Tetragonal K2BaPtO4 from first principles

The starting structure is a calculated one from the Alexandria database (agm004763396).

Method
r2SCAN: meta-GGA DFT (our DFT code), gave the structure
PBEsol: plane-wave DFT (our DFT code), relaxed for itself
MACE-MPA-0: machine-learned potential, relaxed for itself
OFR2: meta-GGA DFT (VASP), relaxed for itself

Computing times, on virtual CPUs of a shared AMD EPYC server
Method | k-points | One run
r2SCAN (our DFT code) | 9×9×9 | 2.1 min on 1 CPU
PBEsol (our DFT code) | 9×9×9 | 81 s on 1 CPU
OFR2 (VASP) | 9×9×9 | not given
r2SCAN+D3(BJ)-ATM (our DFT code) | 9×9×9 | 3.4 min on 1 CPU
HSE03 (our DFT code) | 7×7×7 | 74 s on 6 CPUs
HSE06 (our DFT code) | 7×7×7 | 86 s on 6 CPUs
MACE-MPA-0 | n/a | under 1 s on 1 CPU
One run is the wall time to compute the 8-atom cell from scratch, at fixed geometry with those k-points, plus any analysis of its bands, orbitals and charges, which differs between methods.

OFR2 is an orbital-free form of r2SCAN, made for metals, which takes the density's Laplacian in place of the kinetic energy density. The density of states is a broadened average over interpolated bands, and can be 20% or more from the value at the Fermi level itself.

Structure
The crystal is tetragonal, I-4m2 (No. 119), with a = 6.289 Å, c = 7.010 Å. Its sites are O 8h (0.216, 0.284, 1/4); K 2a (0, 0, 0), 2d (1/2, 0, 1/4); Ba 2b (0, 0, 1/2); Pt 2c (0, 1/2, 1/4).

Stability
At 0 K, r2SCAN finds no imaginary vibration at the zone centre.

Properties
Formation energy (eV/atom): r2SCAN gives −1.583, PBEsol gives −1.489, MACE-MPA-0 gives −1.583, OFR2 gives −1.520
Volume per atom (Å³): r2SCAN gives 17.33, PBEsol gives 16.96, MACE-MPA-0 gives 18.41, OFR2 gives 16.96
Bulk modulus (GPa): PBEsol gives 60, MACE-MPA-0 gives 47
Density of states at E_F (states/eV per atom): r2SCAN gives 1.36, PBEsol gives 1.37, OFR2 gives 1.40
Shear modulus (GPa): PBEsol gives 27, MACE-MPA-0 gives 19
Debye temperature from elasticity (K): PBEsol gives 280, MACE-MPA-0 gives 239
Highest phonon at Γ (cm⁻¹): r2SCAN gives 701, PBEsol gives 698, MACE-MPA-0 gives 609

It has no band gap in r2SCAN, and the states at the Fermi level are mainly O p and Pt d.